Relaxed structures: YNbO4

Films of YNbO4 with (001) faces were cut to different thicknesses. Each has the bulk's composition, and bare surfaces. Indices refer to the conventional cell of the ordered crystal (P2/c). The in-plane lattice was held at the bulk's, and all atoms relaxed.

The (001) surface of YNbO4 (P2/c), 5.3 Å film, relaxed in PBE (VASP):
12
Lattice="5.1329 0 0 0 5.4872 0 0 0 18.1371" pbc="T T F"
O 5.132 2.881 6.769
O 2.02 5.348 6.77
Nb 1.009 4.115 7.689
Y 3.576 1.372 7.799
O 2.341 3.05 8.583
O 4.811 5.181 8.583
O 2.341 0.307 9.554
O 4.812 2.438 9.554
Y 3.576 4.116 10.338
Nb 1.01 1.372 10.449
O 0 0.139 11.367
O 2.02 2.606 11.368

The (001) surface of YNbO4 (P2/c), 8.0 Å film, relaxed in PBE (VASP):
18
Lattice="5.1329 0 0 0 5.4872 0 0 0 20.7926" pbc="T T F"
O 5.005 2.926 6.738
O 1.862 5.358 6.743
Y 3.432 1.401 7.737
Nb 0.865 4.142 7.698
O 2.227 3.076 8.584
O 4.637 5.214 8.576
O 2.081 0.332 9.439
O 4.79 2.481 9.434
Nb 0.873 1.412 10.396
Y 3.44 4.15 10.396
O 4.798 0.332 11.353
O 2.089 2.481 11.359
O 4.652 3.076 12.209
O 2.242 5.214 12.217
Y 3.447 1.401 13.055
Nb 0.881 4.142 13.095
O 5.017 5.358 14.05
O 1.874 2.926 14.054

The (001) surface of YNbO4 (P2/c), 10.6 Å film, relaxed in PBE (VASP):
24
Lattice="5.1329 0 0 0 5.4872 0 0 0 23.448" pbc="T T F"
O 4.951 2.902 6.732
O 1.787 5.348 6.698
Y 3.386 1.368 7.722
Nb 0.82 4.126 7.672
O 2.199 3.064 8.525
O 4.568 5.153 8.584
O 1.986 0.286 9.379
O 4.738 2.382 9.434
Y 3.342 4.091 10.331
Nb 0.783 1.298 10.424
O 2 2.409 11.335
O 4.632 0.289 11.408
O 1.973 5.199 12.04
O 4.606 3.078 12.113
Nb 0.69 4.189 13.024
Y 3.264 1.396 13.117
O 1.868 3.105 14.015
O 4.62 5.201 14.069
O 2.037 0.335 14.864
O 4.407 2.423 14.923
Y 3.219 4.119 15.726
Nb 0.653 1.361 15.776
O 4.819 0.14 16.75
O 1.654 2.585 16.716
